Computed properties of LiAg2 (P6/mmm)

The starting structure is that of NaHg2 (P6/mmm), with Na replaced by Li and Hg replaced by Ag.

How was it computed?
We optimised the atoms and lattice with plane-wave PBEsol in VASP, keeping the symmetry. For comparison we relaxed it with the machine-learned potential PET-OMat-S, r2SCAN (GPAW) and PBE (GPAW).

Computing times, on virtual CPUs of a shared server
Method | k-points | One run
PBEsol (VASP) | 9×9×14 | not given
PBE (GPAW) | 9×9×14 | 60 s on 2 CPUs
r2SCAN (GPAW) | 9×9×14 | 1.7 min on 2 CPUs
PET-OMat-S | n/a | under 1 s on 1 CPU
One run is the wall time to compute the 3-atom cell from scratch, at fixed geometry with those k-points, plus any analysis of its bands, orbitals and charges, which differs between methods.

A machine-learned potential finds that this structure, once disturbed, distorts and gains at least 82 meV per atom. The density of states is a broadened average over interpolated bands, and can be 20% or more from the value at the Fermi level itself. The Fermi velocity is from interpolated bands, which at times puts it 10 to 20% too low.

Where are the atoms?
The crystal is hexagonal (P6/mmm). Its primitive cell in extended XYZ format, in Å:
3
Lattice="4.6438 0 0 -2.3219 4.0216 0 0 0 2.7188" pbc="T T T"
Li 0 0 0
Ag 2.322 1.341 1.359
Ag 0 2.681 1.359

What does the calculation predict?
Formation energy (eV/atom): PBEsol gives −0.065, PET-OMat-S gives −0.100
Volume per atom (Å³): PBEsol gives 16.92, PET-OMat-S gives 18.03, r2SCAN gives 17.56, PBE gives 18.04
Density of states at E_F (states/eV per atom): PBEsol gives 0.28, r2SCAN gives 0.27, PBE gives 0.29
Highest phonon at Γ (cm⁻¹): PBEsol gives 241, PET-OMat-S gives 216, r2SCAN gives 226
Mean Fermi velocity (10⁵ m/s): PBEsol gives 11.1, r2SCAN gives 11.7, PBE gives 11.1

It has no band gap in PBEsol, and the states at the Fermi level are mainly Ag p and Ag d.

What is known of its stability?
At 0 K, PBEsol finds it unstable, with imaginary vibration at the zone centre (down to 57i cm⁻¹).